Relaxed structures: V3Se4

Films of V3Se4 with (110) faces were cut to different thicknesses. Each has the bulk's composition, and bare surfaces. The in-plane lattice was held at the bulk's, and all atoms relaxed.

The (110) surface of V3Se4 (C2/m), 6.4 Å film, spin-polarized, not the ground state, relaxed in PBEsol:
14
Lattice="6.0849 0 0 -2.824 6.1175 0 0 0 18.5086" pbc="T T F"
Se -1.902 5.077 6.379
Se 1.809 2.582 6.827
V 0.054 4.066 7.396
V 0.173 0.932 7.669
Se 1.215 5.973 8.082
V 2.864 4.23 8.54
Se -1.157 2.757 8.892
Se -1.667 6.087 9.616
V 0.397 4.613 9.968
Se 2.046 2.87 10.426
V -0.173 1.794 10.839
V 3.207 4.778 11.113
Se 4.276 0.144 11.682
Se -0.922 3.766 12.13

The (110) surface of V3Se4 (C2/m), 6.4 Å film, spin-polarized, not the ground state, relaxed in r2SCAN (doubtful):
14
Lattice="6.1586 -0.0339 0 -2.8922 6.2909 0 0 0 18.5086" pbc="T T F"
Se -2.015 5.111 6.12
Se 1.766 2.496 6.537
V 0.093 4.198 6.979
V 0.217 0.756 7.536
Se 1.213 5.984 8.097
V 2.945 4.12 8.205
Se -1.008 2.9 8.741
Se -1.899 6.187 9.768
V 0.306 4.933 10.303
Se 2.038 3.069 10.412
V -0.233 2.04 10.973
V 3.158 4.855 11.53
Se 4.378 0.267 11.972
Se -0.892 3.976 12.389

The (110) surface of V3Se4 (C2/m), 9.6 Å film, spin-polarized, not the ground state, relaxed in PBEsol:
21
Lattice="6.0849 0 0 -2.824 6.1175 0 0 0 21.7167" pbc="T T F"
Se -1.874 5.123 6.428
Se 1.884 2.44 6.8
V 0.216 4.06 7.281
V 0.188 0.921 7.781
Se 1.149 6.076 7.976
V 2.688 4.219 8.346
Se -1.086 2.868 8.831
Se -1.9 5.867 9.744
V 0.454 4.716 9.86
Se 2.119 3.09 10.448
V 0 1.817 10.858
Se 3.966 0.544 11.269
V 2.807 5.036 11.856
Se -0.924 3.885 11.973
Se 1.086 0.767 12.886
V 0.573 5.534 13.37
Se 2.112 3.676 13.74
V -0.188 2.714 13.936
V 3.045 5.692 14.436
Se 4.201 1.195 14.916
Se -0.95 4.629 15.289

The (110) surface of V3Se4 (C2/m), 9.6 Å film, spin-polarized, not the ground state, relaxed in r2SCAN (doubtful):
21
Lattice="6.1586 -0.0339 0 -2.8922 6.2909 0 0 0 21.7167" pbc="T T F"
Se -1.95 5.046 5.908
Se 1.798 2.432 6.36
V 0.075 4.05 6.836
V 0.245 0.685 7.324
Se 1.216 5.901 7.814
V 3.02 4.084 8.02
Se -0.974 2.821 8.637
Se -1.948 6.072 9.563
V 0.304 4.935 10.047
Se 2.101 3.199 10.268
V -0.01 1.864 10.858
Se 4.038 0.495 11.449
V 2.942 5.05 11.67
Se -0.964 3.948 12.153
Se 0.954 0.907 13.08
V 0.226 5.902 13.697
Se 2.03 4.085 13.902
V -0.266 3.043 14.393
V 3.171 5.936 14.881
Se 4.341 1.263 15.357
Se -0.963 4.973 15.809

The (110) surface of V3Se4 (C2/m), 12.8 Å film, spin-polarized, not the ground state, relaxed in PBEsol:
28
Lattice="6.0849 0 0 -2.824 6.1175 0 0 0 24.9247" pbc="T T F"
Se -1.892 5.159 6.4
Se 1.836 2.564 6.798
V 0.088 4.083 7.313
V 0.196 0.979 7.795
Se 1.207 6.034 7.969
V 2.819 4.244 8.476
Se -1.09 2.846 8.896
Se -1.815 5.932 9.728
V 0.482 4.726 9.915
Se 2.101 3.007 10.451
V -0.017 1.796 10.909
Se 3.937 0.583 11.24
V 2.798 5.029 11.593
Se -0.927 3.888 11.98
Se 0.927 0.655 12.945
V 0.463 5.632 13.332
Se 2.148 3.96 13.685
V 0.017 2.747 14.015
Se 3.984 1.536 14.474
V 2.779 5.935 15.009
Se -1.009 4.729 15.197
Se 1.09 1.697 16.029
V 3.266 0.299 16.449
Se 2.054 4.627 16.956
V -0.196 3.564 17.13
V -0.088 0.46 17.611
Se 4.249 1.979 18.126
Se -0.932 5.502 18.525

The (110) surface of V3Se4 (C2/m), 16.0 Å film, spin-polarized, not the ground state, relaxed in PBEsol:
35
Lattice="6.0849 0 0 -2.824 6.1175 0 0 0 28.1328" pbc="T T F"
Se -1.913 5.152 6.366
Se 1.799 2.558 6.758
V 0.051 4.072 7.293
V 0.178 0.955 7.766
Se 1.182 6.02 7.942
V 2.801 4.227 8.426
Se -1.107 2.834 8.887
Se -1.862 5.916 9.73
V 0.44 4.715 9.878
Se 2.099 3.054 10.462
V -0.02 1.814 10.911
Se 3.927 0.571 11.218
V 2.779 5.056 11.723
Se -0.923 3.896 12.005
Se 0.967 0.689 12.93
V 0.525 5.637 13.331
Se 2.136 3.881 13.719
V 0 2.726 14.066
Se 3.949 1.571 14.414
V 2.736 5.932 14.801
Se -0.967 4.763 15.203
Se 0.923 1.556 16.127
V 3.306 0.396 16.409
Se 2.158 4.881 16.915
V 0.02 3.638 17.222
Se 3.986 2.398 17.671
V 5.645 0.737 18.255
Se -0.962 5.653 18.403
Se 1.107 2.618 19.246
V 3.284 1.225 19.707
Se 2.079 5.55 20.191
V -0.178 4.497 20.367
V -0.051 1.38 20.84
Se 4.286 2.894 21.375
Se 1.913 0.3 21.767
